Relaxed structures: MgGa2SiAs4

In MgGa2SiAs4, every As atom was replaced by P or Sb. Each began in the structure of MgGa2SiAs4, and the atoms and the lattice relaxed within its symmetry.

MgGa2SiAs4 (I-42m), relaxed in r2SCAN (our DFT code):
{"group": "I-42m", "cell": {"a": 5.769, "c": 11.113}, "sites": [["As", "8i", 0.234, 0.234, 0.6249], ["Ga", "4d", 0, 0.5, 0.25], ["Mg", "2a", 0, 0, 0], ["Si", "2b", 0, 0, 0.5]]}

MgGa2SiAs4 (I-42m), relaxed in PBEsol (our DFT code):
{"group": "I-42m", "cell": {"a": 5.765, "c": 11.089}, "sites": [["As", "8i", 0.2341, 0.2341, 0.6251], ["Ga", "4d", 0, 0.5, 0.25], ["Mg", "2a", 0, 0, 0], ["Si", "2b", 0, 0, 0.5]]}

MgGa2SiAs4 (I-42m), relaxed in AM05 (VASP):
{"group": "I-42m", "cell": {"a": 5.776, "c": 11.12}, "sites": [["As", "8i", 0.2341, 0.2341, 0.6252], ["Ga", "4d", 0, 0.5, 0.25], ["Mg", "2a", 0, 0, 0], ["Si", "2b", 0, 0, 0.5]]}

MgGa2SiAs4 (I-42m), relaxed in r2SCAN+D3(BJ)-ATM (our DFT code):
{"group": "I-42m", "cell": {"a": 5.747, "c": 11.066}, "sites": [["As", "8i", 0.2342, 0.2342, 0.625], ["Ga", "4d", 0, 0.5, 0.25], ["Mg", "2a", 0, 0, 0], ["Si", "2b", 0, 0, 0.5]]}

MgGa2SiP4 (I-42m), relaxed in r2SCAN (our DFT code):
{"group": "I-42m", "cell": {"a": 5.56, "c": 10.656}, "sites": [["Ga", "4d", 0, 0.5, 0.25], ["Mg", "2a", 0, 0, 0], ["P", "8i", 0.2309, 0.2309, 0.6252], ["Si", "2b", 0, 0, 0.5]]}

MgGa2SiP4 (I-42m), relaxed in PBEsol (our DFT code):
{"group": "I-42m", "cell": {"a": 5.551, "c": 10.622}, "sites": [["Ga", "4d", 0, 0.5, 0.25], ["Mg", "2a", 0, 0, 0], ["P", "8i", 0.231, 0.231, 0.6254], ["Si", "2b", 0, 0, 0.5]]}

MgGa2SiP4 (I-42m), relaxed in r2SCAN+D3(BJ)-ATM (our DFT code):
{"group": "I-42m", "cell": {"a": 5.541, "c": 10.615}, "sites": [["Ga", "4d", 0, 0.5, 0.25], ["Mg", "2a", 0, 0, 0], ["P", "8i", 0.231, 0.231, 0.6252], ["Si", "2b", 0, 0, 0.5]]}

MgGa2SiSb4 (I-42m), relaxed in PBEsol (our DFT code):
{"group": "I-42m", "cell": {"a": 6.219, "c": 12.101}, "sites": [["Ga", "4d", 0, 0.5, 0.25], ["Mg", "2a", 0, 0, 0], ["Sb", "8i", 0.2368, 0.2368, 0.6262], ["Si", "2b", 0, 0, 0.5]]}

MgGa2SiSb4 (I-42m), relaxed in AM05 (VASP):
{"group": "I-42m", "cell": {"a": 6.236, "c": 12.146}, "sites": [["Ga", "4d", 0, 0.5, 0.25], ["Mg", "2a", 0, 0, 0], ["Sb", "8i", 0.2369, 0.2369, 0.6262], ["Si", "2b", 0, 0, 0.5]]}

MgGa2SiSb4 (I-42m), relaxed in r2SCAN+D3(BJ)-ATM (our DFT code):
{"group": "I-42m", "cell": {"a": 6.212, "c": 12.1}, "sites": [["Ga", "4d", 0, 0.5, 0.25], ["Mg", "2a", 0, 0, 0], ["Sb", "8i", 0.2371, 0.2371, 0.626], ["Si", "2b", 0, 0, 0.5]]}

MgGa2SiP4 (I-42m), held on the lattice of MgGa2SiAs4, relaxed in r2SCAN (our DFT code):
{"group": "I-42m", "cell": {"a": 5.769, "c": 11.113}, "sites": [["Ga", "4d", 0, 0.5, 0.25], ["Mg", "2a", 0, 0, 0], ["P", "8i", 0.2291, 0.2291, 0.6248], ["Si", "2b", 0, 0, 0.5]]}

MgGa2SiP4 (I-42m), held on the lattice of MgGa2SiAs4, relaxed in PBEsol (our DFT code):
{"group": "I-42m", "cell": {"a": 5.765, "c": 11.089}, "sites": [["Ga", "4d", 0, 0.5, 0.25], ["Mg", "2a", 0, 0, 0], ["P", "8i", 0.2291, 0.2291, 0.6249], ["Si", "2b", 0, 0, 0.5]]}

MgGa2SiP4 (I-42m), held on the lattice of MgGa2SiAs4, relaxed in r2SCAN+D3(BJ)-ATM (our DFT code):
{"group": "I-42m", "cell": {"a": 5.747, "c": 11.067}, "sites": [["Ga", "4d", 0, 0.5, 0.25], ["Mg", "2a", 0, 0, 0], ["P", "8i", 0.2293, 0.2293, 0.6248], ["Si", "2b", 0, 0, 0.5]]}
